Crystal record: Cs3TaO4 (I-42m)

The starting structure is a calculated one from the Alexandria database (agm002298015).

VASP relaxed the cell in HSE06, with PBE PAW potentials (O, Cs_sv, Ta_pv), a 520 eV cutoff, Gaussian smearing of 0.02 eV, 25% exact exchange screened at 0.2 1/Å, and energies, forces and stresses corrected to twice the k-points along each axis by r2SCAN's change. A copy was also relaxed with r2SCAN (VASP) and the machine-learned potential MACE-MPA-0.

Computing times, on virtual CPUs of a shared Intel Xeon server
Method | k-points | One run
HSE06 (VASP) | 3×3×3 | 7.8 min on 12 CPUs
r2SCAN (VASP) | 6×6×6 | 3.3 min on 2 CPUs
rSCAN (VASP) | 6×6×6 | 2.4 min on 4 CPUs
MN15-L (VASP) | 6×6×6 | 33 min on 2 CPUs
DD-RSH-CAM (VASP) | 3×3×3 | 7.3 min on 8 CPUs
MACE-MPA-0 | n/a | under 1 s on 1 CPU
One run is the wall time to compute the 8-atom cell from scratch, at fixed geometry with those k-points, plus any analysis of its bands, orbitals and charges, which differs between methods. One run of DD-RSH-CAM (VASP) leaves out the run for its permittivity. Semilocal runs correct the energies, forces and stresses of HSE06 (VASP) for a coarse k-mesh, and a single run's time leaves them out.

The HSE06 k-mesh is coarse, which can put its gap about 0.05 eV off.

The crystal is tetragonal (I-42m). Its primitive cell in POSCAR format:
Cs3TaO4
1.0
-3.1061 3.1061 5.7908
3.1061 -3.1061 5.7908
3.1061 3.1061 -5.7908
O Cs Ta
4 3 1
Direct
0.2344 0.5809 0
0.4191 0.4191 0.6535
0.5809 0.2344 0
0.7656 0.7656 0.3465
0 0 0
0.25 0.75 0.5
0.75 0.25 0.5
0.5 0.5 0

Property | Method and value
Band gap (eV) | HSE06 gives 4.48, r2SCAN gives 3.60
Formation energy (eV/atom) | HSE06 gives −2.262, r2SCAN gives −2.407, MACE-MPA-0 gives −2.342
Volume per atom (Å³) | HSE06 gives 27.93, r2SCAN gives 27.74, MACE-MPA-0 gives 28.06
Bulk modulus (GPa) | MACE-MPA-0 gives 25
Harmonic-mean electron mass (m_e) | HSE06 gives 0.483, r2SCAN gives 0.484

In HSE06 the gap is indirect. The hybrid DD-RSH-CAM in the program VASP disagrees on the band gap, giving 6.61 eV. Local-orbital LDA in the program SIESTA disagrees on the volume per atom, giving 25.29 Å³.

At 0 K, PBEsol in the program VASP finds no imaginary vibration at the zone centre, though MACE-MPA-0 finds a vibration that is very soft or unstable.